Computed properties of ZnHf2O5 (Cmcm)

This crystal was derived from ZnSn2O5 (Cmcm) by replacing Sn by Hf.

Method
PBEsol: plane-wave DFT (VASP), gave the structure
HSE06@PBE: hybrid DFT (GPAW), at the PBEsol geometry
SevenNet-l3i5: machine-learned potential, relaxed for itself
LAK: meta-GGA DFT (VASP), at the PBEsol geometry

Computing times, on virtual CPUs of a shared server
Method | k-points | One run
PBEsol (VASP) | 6×6×2 | not given
LAK (VASP) | 6×6×2 | not given
HSE06@PBE (GPAW) | 4×4×1 | 8.2 min on 4 CPUs
SevenNet-l3i5 | n/a | under 1 s on 1 CPU
One run is the wall time to compute the 16-atom cell from scratch, at fixed geometry with those k-points, plus any analysis of its bands, orbitals and charges, which differs between methods.

Structure
The crystal is orthorhombic (Cmcm). Its primitive cell in extended XYZ format, in Å:
16
Lattice="1.9667 -5.1243 0 1.9667 5.1243 0 0 0 10.4712" pbc="T T T"
O 1.967 2.81 2.618
O 1.967 -2.81 7.853
O 1.967 -1.963 0.638
O 1.967 1.963 9.833
O 1.967 1.963 5.874
O 1.967 -1.963 4.597
O 1.967 4.624 6.404
O 1.967 -4.624 4.067
O 1.967 4.624 9.303
O 1.967 -4.624 1.169
Zn 1.967 3.3 7.853
Zn 1.967 -3.3 2.618
Hf 1.967 -3.703 5.948
Hf 1.967 3.703 4.523
Hf 1.967 3.703 0.713
Hf 1.967 -3.703 9.759

Hf has 6 O at 1.97 to 2.20 Å; Zn has 6 O at 1.96 to 2.39 Å.

Properties
Property | Method and value
Band gap (eV) | PBEsol gives 3.94, HSE06@PBE gives 5.81, LAK gives 4.61
Formation energy (eV/atom) | PBEsol gives −3.049, SevenNet-l3i5 gives −2.971
Volume per atom (Å³) | PBEsol gives 13.19, SevenNet-l3i5 gives 13.65
Bulk modulus (GPa) | SevenNet-l3i5 gives 150
Harmonic-mean electron mass (m_e) | PBEsol gives 0.482, LAK gives 0.472

In PBEsol the gap is nearly direct; the valence edge is mainly O p.

Stability
At 0 K, SevenNet-l3i5 finds no imaginary vibration in a supercell of 64 atoms.